Relaxed structures: Zr2Ti3N5

Biaxial strain was applied to Zr2Ti3N5 in the (001) plane. Positive strain is tensile. Indices refer to the conventional cell of the ordered crystal (C2/m). On the cubic axes of the simpler crystal in which Ti and Zr aren't told apart, (001) is of the type {311}. The atoms and the rest of the lattice relaxed, so that the only stress is the imposed one.

Zr2Ti3N5 (C2/m), -1.5% biaxial strain in the (001) plane, relaxed in PBE (VASP):
{"group": "C2/m", "cell": {"a": 10.179, "b": 3.061, "c": 7.682, "beta": 119.12}, "sites": [["N", "2a", 0, 0, 0], ["N", "4i", 0.0909, 0.5, 0.3972], ["N", "4i", 0.1947, 0, 0.8065], ["Ti", "2c", 0, 0, 0.5], ["Ti", "4i", 0.1018, 0.5, 0.8983], ["Zr", "4i", 0.1998, 0, 0.2953]]}

Zr2Ti3N5 (C2/m), -0.75% biaxial strain in the (001) plane, relaxed in PBE (VASP):
{"group": "C2/m", "cell": {"a": 10.256, "b": 3.085, "c": 7.658, "beta": 119.28}, "sites": [["N", "2a", 0, 0, 0], ["N", "4i", 0.091, 0.5, 0.3968], ["N", "4i", 0.1948, 0, 0.806], ["Ti", "2c", 0, 0, 0.5], ["Ti", "4i", 0.1018, 0.5, 0.8973], ["Zr", "4i", 0.1997, 0, 0.295]]}

Zr2Ti3N5 (C2/m), +0.75% biaxial strain in the (001) plane, relaxed in PBE (VASP):
{"group": "C2/m", "cell": {"a": 10.411, "b": 3.131, "c": 7.617, "beta": 119.66}, "sites": [["N", "2a", 0, 0, 0], ["N", "4i", 0.0911, 0.5, 0.3961], ["N", "4i", 0.195, 0, 0.8051], ["Ti", "2c", 0, 0, 0.5], ["Ti", "4i", 0.102, 0.5, 0.8953], ["Zr", "4i", 0.1996, 0, 0.2943]]}

Zr2Ti3N5 (C2/m), +1.5% biaxial strain in the (001) plane, relaxed in PBE (VASP):
{"group": "C2/m", "cell": {"a": 10.489, "b": 3.155, "c": 7.601, "beta": 119.89}, "sites": [["N", "2a", 0, 0, 0], ["N", "4i", 0.0912, 0.5, 0.3957], ["N", "4i", 0.1952, 0, 0.8046], ["Ti", "2c", 0, 0, 0.5], ["Ti", "4i", 0.1023, 0.5, 0.8943], ["Zr", "4i", 0.1996, 0, 0.2939]]}

Zr2Ti3N5 (C2/m), +1.5% biaxial strain in the (001) plane, other dimensions held, relaxed in PBE (VASP):
{"group": "C2/m", "cell": {"a": 10.488, "b": 3.155, "c": 7.664, "beta": 119.83}, "sites": [["N", "2a", 0, 0, 0], ["N", "4i", 0.0915, 0.5, 0.3961], ["N", "4i", 0.1954, 0, 0.8048], ["Ti", "2c", 0, 0, 0.5], ["Ti", "4i", 0.1026, 0.5, 0.8942], ["Zr", "4i", 0.1994, 0, 0.2937]]}
